Relaxed structures: TaNbC2

In TaNbC2, every C atom was replaced by B, Si or Ge. Each began in the structure of TaNbC2, and the atoms and the lattice relaxed within its symmetry.

TaNbB2 (P-6m2), relaxed in PBEsol:
{"group": "P-6m2", "cell": {"a": 3.824, "c": 4.534}, "sites": [["B", "1c", "1/3", "2/3", 0], ["B", "1f", "2/3", "1/3", 0.5], ["Nb", "1e", "2/3", "1/3", 0], ["Ta", "1d", "1/3", "2/3", 0.5]]}

TaNbSi2 (P-6m2), relaxed in PBEsol:
{"group": "P-6m2", "cell": {"a": 4.36, "c": 4.952}, "sites": [["Nb", "1e", "2/3", "1/3", 0], ["Si", "1c", "1/3", "2/3", 0], ["Si", "1f", "2/3", "1/3", 0.5], ["Ta", "1d", "1/3", "2/3", 0.5]]}

TaNbGe2 (P-6m2), unstable to distortion according to a learned potential, relaxed in PBEsol:
{"group": "P-6m2", "cell": {"a": 4.426, "c": 5.068}, "sites": [["Ge", "1c", "1/3", "2/3", 0], ["Ge", "1f", "2/3", "1/3", 0.5], ["Nb", "1e", "2/3", "1/3", 0], ["Ta", "1d", "1/3", "2/3", 0.5]]}

TaNbB2 (P-6m2), held on the lattice of TaNbC2, relaxed in r2SCAN:
{"group": "P-6m2", "cell": {"a": 3.696, "c": 4.428}, "sites": [["B", "1c", "1/3", "2/3", 0], ["B", "1f", "2/3", "1/3", 0.5], ["Nb", "1e", "2/3", "1/3", 0], ["Ta", "1d", "1/3", "2/3", 0.5]]}

TaNbB2 (P-6m2), held on the lattice of TaNbC2, relaxed in PBEsol:
{"group": "P-6m2", "cell": {"a": 3.68, "c": 4.396}, "sites": [["B", "1c", "1/3", "2/3", 0], ["B", "1f", "2/3", "1/3", 0.5], ["Nb", "1e", "2/3", "1/3", 0], ["Ta", "1d", "1/3", "2/3", 0.5]]}
